Crystal record: La2MnSi2 (Pbam)

The starting structure is that of La2InSi2 (Pbam), with In replaced by Mn.

Method
VASP relaxed the atoms and the lattice in PBE, with PBE PAW potentials (Si, Mn_pv, La), a 520 eV cutoff, Gaussian smearing of 0.1 eV and 4×2×6 k-points along the computed cell's own vectors. The spins are collinear and spin–orbit coupling is left out, so no moment has an orbital part. An atom's moment is the part within a sphere round it, so the atoms' moments needn't add up to the cell's. In a test, such moments on V to Ni lay typically 0.2 to 0.4 μB from measured ordered moments. In a test, a search of spin orders like the one below ended with antiparallel spins for three in four known antiferromagnets, and with parallel ones for seven in eight ferromagnets.

Computing times, on virtual CPUs of a shared Intel Xeon server
Method | k-points | Work | Runs | Total CPU time
PBE (VASP) | 4×2×6 | 1 cell of 20 atoms, relaxed | 5 | 12 h
A total includes any relaxation, mostly from another method's geometry, and further runs for band edges, spin states, other properties or references, whose cells and meshes can differ.

The PBE formation energy is against the pure elements, each relaxed by the same method, and has no fitted corrections. In a test on known compounds, such values lay typically 0.05 eV per atom from measured enthalpies, and over 0.18 in one case of ten. It doesn't show whether the crystal is stable against other compounds.

Structure
The crystal is orthorhombic (Pbam). Its 20-atom cell in fractional coordinates:
a, b, c = 6.867, 15.101, 4.534 Å; α, β, γ = 90°, 90°, 90°
Si 0.5595 0.4238 0
Si 0.4405 0.5762 0
Si 0.0595 0.0762 0
Si 0.9405 0.9238 0
Si 0.7767 0.1786 0
Si 0.2233 0.8214 0
Si 0.2767 0.3214 0
Si 0.7233 0.6786 0
Mn 0.9045 0.3533 0
Mn 0.0955 0.6467 0
Mn 0.4045 0.1467 0
Mn 0.5955 0.8533 0
La 0.7365 0.0328 0.5
La 0.2635 0.9672 0.5
La 0.2365 0.4672 0.5
La 0.7635 0.5328 0.5
La 0.5891 0.2843 0.5
La 0.4109 0.7157 0.5
La 0.0891 0.2157 0.5
La 0.9109 0.7843 0.5

Spin moments in μB, in the same order of atoms:
PBE: −0.02 −0.02 −0.02 −0.02 −0.03 −0.03 −0.03 −0.03 3.60 3.60 3.60 3.60 −0.04 −0.04 −0.04 −0.04 −0.04 −0.04 −0.04 −0.04

Results
Net spin moment of the 20-atom cell: PBE gives 14.23 μB
Formation energy: PBE gives −0.439 eV/atom
Volume: PBE gives 23.51 Å³ per atom

In PBE the state given has parallel spins, and no gap or one of under 0.1 eV. Its spins started with sizes of 4 μB on Mn. The crystal was first relaxed from a start with parallel spins, and two other patterns of signs were then tried at that geometry. The first state is the one given. The nearest other had antiparallel spins that cancel, and lay 37 meV per atom of Mn above it. An order that wasn't tried may lie lower. The relaxation kept the symmetry of the atoms and their starting spins. Any distortions of under 0.02 Å were then averaged out.